Relaxed structures: C6H8N2O2

Hydrostatic pressure was applied to C6H8N2O2. The atoms and the lattice relaxed at each pressure.

C6H8N2O2 (P21/c), relaxed in BEEF-vdW (VASP):
{"group": "P2_1/c", "cell": {"a": 4.258, "b": 9.137, "c": 9.212, "beta": 102.95}, "sites": [["C", "4e", 0.3218, 0.5889, 0.8965], ["C", "4e", 0.3747, 0.1906, 0.9806], ["C", "4e", 0.4413, 0.1493, 0.493], ["H", "4e", 0.1285, 0.1671, 0.99], ["H", "4e", 0.171, 0.6557, 0.8121], ["H", "4e", 0.3981, 0.1504, 0.8718], ["H", "4e", 0.4583, 0.6326, 0.4318], ["N", "4e", 0.2581, 0.0581, 0.3875], ["O", "4e", 0.0292, 0.1101, 0.2826]]}

C6H8N2O2 (P21/c), at 1.5 GPa, relaxed in r2SCAN+D3(BJ) (our DFT code):
{"group": "P2_1/c", "cell": {"a": 3.771, "b": 8.723, "c": 8.669, "beta": 100.58}, "sites": [["C", "4e", 0.319, 0.5956, 0.892], ["C", "4e", 0.3385, 0.1814, 0.9736], ["C", "4e", 0.4229, 0.1539, 0.4905], ["H", "4e", 0.055, 0.1596, 0.9754], ["H", "4e", 0.1634, 0.6698, 0.805], ["H", "4e", 0.3884, 0.1395, 0.8609], ["H", "4e", 0.4979, 0.6183, 0.4314], ["N", "4e", 0.2383, 0.0558, 0.3812], ["O", "4e", 0.0099, 0.6066, 0.2287]]}

C6H8N2O2 (P21/c), at 1.5 GPa, relaxed in rVV10 (our DFT code):
{"group": "P2_1/c", "cell": {"a": 3.826, "b": 8.805, "c": 8.577, "beta": 100.01}, "sites": [["C", "4e", 0.3119, 0.5937, 0.8914], ["C", "4e", 0.3657, 0.1797, 0.9745], ["C", "4e", 0.4369, 0.155, 0.4907], ["H", "4e", 0.0939, 0.1525, 0.9899], ["H", "4e", 0.1513, 0.6656, 0.8035], ["H", "4e", 0.3944, 0.1405, 0.8557], ["H", "4e", 0.4504, 0.6183, 0.4356], ["N", "4e", 0.2438, 0.0587, 0.3811], ["O", "4e", 0.0036, 0.6124, 0.2295]]}

C6H8N2O2 (P21/c), at 1.5 GPa, relaxed in BEEF-vdW (VASP):
{"group": "P2_1/c", "cell": {"a": 3.983, "b": 8.95, "c": 9.026, "beta": 101.33}, "sites": [["C", "4e", 0.3237, 0.5921, 0.8944], ["C", "4e", 0.3618, 0.1856, 0.9758], ["C", "4e", 0.4345, 0.1518, 0.4909], ["H", "4e", 0.0954, 0.162, 0.98], ["H", "4e", 0.1732, 0.6618, 0.8088], ["H", "4e", 0.4042, 0.1452, 0.8669], ["H", "4e", 0.4747, 0.6257, 0.4332], ["N", "4e", 0.2534, 0.0573, 0.3836], ["O", "4e", 0.0189, 0.1089, 0.2749]]}

C6H8N2O2 (P21/c), at 1.5 GPa, relaxed in HSE06+D3(BJ) (our DFT code):
{"group": "P2_1/c", "cell": {"a": 3.836, "b": 8.733, "c": 8.688, "beta": 101.44}, "sites": [["C", "4e", 0.316, 0.5938, 0.8921], ["C", "4e", 0.3498, 0.1819, 0.9746], ["C", "4e", 0.4286, 0.1532, 0.4903], ["H", "4e", 0.0739, 0.1588, 0.9802], ["H", "4e", 0.1593, 0.6673, 0.8047], ["H", "4e", 0.3896, 0.1405, 0.861], ["H", "4e", 0.4796, 0.6198, 0.4316], ["N", "4e", 0.2411, 0.0571, 0.3816], ["O", "4e", 0.003, 0.6089, 0.2276]]}

C6H8N2O2 (P21/c), at 3 GPa, relaxed in r2SCAN+D3(BJ) (our DFT code):
{"group": "P2_1/c", "cell": {"a": 3.65, "b": 8.643, "c": 8.572, "beta": 99.7}, "sites": [["C", "4e", 0.3197, 0.5971, 0.891], ["C", "4e", 0.3363, 0.1789, 0.9701], ["C", "4e", 0.4221, 0.1552, 0.4887], ["H", "4e", 0.0433, 0.1564, 0.9704], ["H", "4e", 0.1636, 0.6726, 0.8037], ["H", "4e", 0.3947, 0.1374, 0.8567], ["H", "4e", 0.4993, 0.1151, 0.0663], ["N", "4e", 0.2381, 0.0557, 0.3788], ["O", "4e", 0.0109, 0.6065, 0.2336]]}

C6H8N2O2 (P21/c), at 3 GPa, relaxed in rVV10 (our DFT code):
{"group": "P2_1/c", "cell": {"a": 3.692, "b": 8.7, "c": 8.539, "beta": 99.56}, "sites": [["C", "4e", 0.3182, 0.5972, 0.8904], ["C", "4e", 0.3423, 0.1782, 0.9702], ["C", "4e", 0.4246, 0.1557, 0.4888], ["H", "4e", 0.0523, 0.1541, 0.9734], ["H", "4e", 0.1608, 0.6727, 0.8028], ["H", "4e", 0.3966, 0.1371, 0.8547], ["H", "4e", 0.4905, 0.6144, 0.434], ["N", "4e", 0.2384, 0.056, 0.3783], ["O", "4e", 0.0134, 0.6073, 0.2351]]}

C6H8N2O2 (P21/c), at 3 GPa, relaxed in BEEF-vdW (VASP):
{"group": "P2_1/c", "cell": {"a": 3.83, "b": 8.821, "c": 8.861, "beta": 100.32}, "sites": [["C", "4e", 0.3242, 0.5953, 0.894], ["C", "4e", 0.349, 0.1826, 0.9708], ["C", "4e", 0.4285, 0.1534, 0.4885], ["H", "4e", 0.0702, 0.1599, 0.9714], ["H", "4e", 0.1732, 0.6681, 0.8086], ["H", "4e", 0.4035, 0.1421, 0.8612], ["H", "4e", 0.4921, 0.6206, 0.4359], ["N", "4e", 0.2485, 0.0556, 0.3809], ["O", "4e", 0.0091, 0.1059, 0.2696]]}

C6H8N2O2 (P21/c), at 3 GPa, relaxed in HSE06+D3(BJ) (our DFT code):
{"group": "P2_1/c", "cell": {"a": 3.683, "b": 8.636, "c": 8.607, "beta": 100.4}, "sites": [["C", "4e", 0.3184, 0.596, 0.8913], ["C", "4e", 0.3419, 0.1794, 0.9701], ["C", "4e", 0.4249, 0.1546, 0.4882], ["H", "4e", 0.0526, 0.1565, 0.9717], ["H", "4e", 0.1626, 0.6716, 0.8037], ["H", "4e", 0.3957, 0.1379, 0.8569], ["H", "4e", 0.4923, 0.6159, 0.4341], ["N", "4e", 0.2401, 0.0562, 0.3787], ["O", "4e", 0.0057, 0.6075, 0.2332]]}

C6H8N2O2 (P21/c), at 4.5 GPa, relaxed in r2SCAN+D3(BJ) (our DFT code):
{"group": "P2_1/c", "cell": {"a": 3.578, "b": 8.579, "c": 8.466, "beta": 99.12}, "sites": [["C", "4e", 0.3193, 0.5983, 0.8904], ["C", "4e", 0.3334, 0.1772, 0.9678], ["C", "4e", 0.4206, 0.1561, 0.4876], ["H", "4e", 0.0346, 0.1543, 0.9666], ["H", "4e", 0.1616, 0.6752, 0.8031], ["H", "4e", 0.3988, 0.1358, 0.8536], ["H", "4e", 0.4946, 0.1127, 0.0654], ["N", "4e", 0.2367, 0.0553, 0.3772], ["O", "4e", 0.0139, 0.6059, 0.2367]]}

C6H8N2O2 (P21/c), at 4.5 GPa, relaxed in rVV10 (our DFT code):
{"group": "P2_1/c", "cell": {"a": 3.612, "b": 8.643, "c": 8.457, "beta": 98.97}, "sites": [["C", "4e", 0.3178, 0.5986, 0.8903], ["C", "4e", 0.3404, 0.1767, 0.9668], ["C", "4e", 0.424, 0.1565, 0.4869], ["H", "4e", 0.0437, 0.1523, 0.9681], ["H", "4e", 0.1587, 0.6755, 0.8033], ["H", "4e", 0.4022, 0.1359, 0.8509], ["H", "4e", 0.4946, 0.6122, 0.4361], ["N", "4e", 0.238, 0.0554, 0.3763], ["O", "4e", 0.0142, 0.6063, 0.2392]]}

C6H8N2O2 (P21/c), at 4.5 GPa, relaxed in BEEF-vdW (VASP):
{"group": "P2_1/c", "cell": {"a": 3.711, "b": 8.728, "c": 8.744, "beta": 99.53}, "sites": [["C", "4e", 0.3244, 0.5971, 0.8932], ["C", "4e", 0.3412, 0.1803, 0.9682], ["C", "4e", 0.4243, 0.1544, 0.4874], ["H", "4e", 0.0535, 0.1576, 0.9672], ["H", "4e", 0.1729, 0.6718, 0.8076], ["H", "4e", 0.4032, 0.1397, 0.8578], ["H", "4e", 0.4979, 0.1169, 0.0627], ["N", "4e", 0.2448, 0.0549, 0.3792], ["O", "4e", 0.0017, 0.1048, 0.2662]]}

C6H8N2O2 (P21/c), at 4.5 GPa, relaxed in HSE06+D3(BJ) (our DFT code):
{"group": "P2_1/c", "cell": {"a": 3.592, "b": 8.567, "c": 8.513, "beta": 99.72}, "sites": [["C", "4e", 0.3192, 0.5974, 0.8905], ["C", "4e", 0.337, 0.1774, 0.9678], ["C", "4e", 0.4224, 0.1556, 0.4871], ["H", "4e", 0.0399, 0.1542, 0.9677], ["H", "4e", 0.1629, 0.6743, 0.8026], ["H", "4e", 0.3982, 0.136, 0.854], ["H", "4e", 0.4984, 0.613, 0.4354], ["N", "4e", 0.2386, 0.0558, 0.377], ["O", "4e", 0.0091, 0.6067, 0.2366]]}

C6H8N2O2 (P21/c), at 6 GPa, relaxed in r2SCAN+D3(BJ) (our DFT code):
{"group": "P2_1/c", "cell": {"a": 3.525, "b": 8.513, "c": 8.385, "beta": 98.72}, "sites": [["C", "4e", 0.3214, 0.5994, 0.8892], ["C", "4e", 0.3248, 0.1757, 0.9675], ["C", "4e", 0.416, 0.1569, 0.4877], ["H", "4e", 0.0213, 0.1533, 0.9656], ["H", "4e", 0.1647, 0.6773, 0.8013], ["H", "4e", 0.3938, 0.1337, 0.8527], ["H", "4e", 0.484, 0.1103, 0.0661], ["N", "4e", 0.2344, 0.0549, 0.3763], ["O", "4e", 0.0193, 0.6052, 0.2383]]}

C6H8N2O2 (P21/c), at 6 GPa, relaxed in rVV10 (our DFT code):
{"group": "P2_1/c", "cell": {"a": 3.536, "b": 8.578, "c": 8.421, "beta": 98.62}, "sites": [["C", "4e", 0.3209, 0.6001, 0.8894], ["C", "4e", 0.3302, 0.1753, 0.9652], ["C", "4e", 0.4191, 0.1573, 0.4861], ["H", "4e", 0.027, 0.1515, 0.9649], ["H", "4e", 0.1636, 0.6785, 0.8019], ["H", "4e", 0.3972, 0.1341, 0.8493], ["H", "4e", 0.4932, 0.1098, 0.0629], ["N", "4e", 0.2362, 0.0546, 0.3749], ["O", "4e", 0.0186, 0.6049, 0.2418]]}

C6H8N2O2 (P21/c), at 6 GPa, relaxed in BEEF-vdW (VASP):
{"group": "P2_1/c", "cell": {"a": 3.631, "b": 8.646, "c": 8.632, "beta": 98.94}, "sites": [["C", "4e", 0.3253, 0.5988, 0.8923], ["C", "4e", 0.3319, 0.1785, 0.9663], ["C", "4e", 0.4197, 0.1553, 0.4867], ["H", "4e", 0.0376, 0.1565, 0.9649], ["H", "4e", 0.1739, 0.6753, 0.8066], ["H", "4e", 0.3976, 0.1378, 0.8545], ["H", "4e", 0.4881, 0.1137, 0.0615], ["N", "4e", 0.2416, 0.0542, 0.3777], ["O", "4e", 0.0052, 0.6035, 0.2365]]}

C6H8N2O2 (P21/c), at 6 GPa, relaxed in HSE06+D3(BJ) (our DFT code):
{"group": "P2_1/c", "cell": {"a": 3.547, "b": 8.5, "c": 8.398, "beta": 99.27}, "sites": [["C", "4e", 0.3202, 0.5985, 0.8894], ["C", "4e", 0.3288, 0.1761, 0.9675], ["C", "4e", 0.4177, 0.1563, 0.4874], ["H", "4e", 0.0278, 0.1535, 0.9672], ["H", "4e", 0.1641, 0.6768, 0.8012], ["H", "4e", 0.393, 0.1343, 0.8524], ["H", "4e", 0.4917, 0.1108, 0.0656], ["N", "4e", 0.2353, 0.0553, 0.3763], ["O", "4e", 0.0163, 0.606, 0.2378]]}
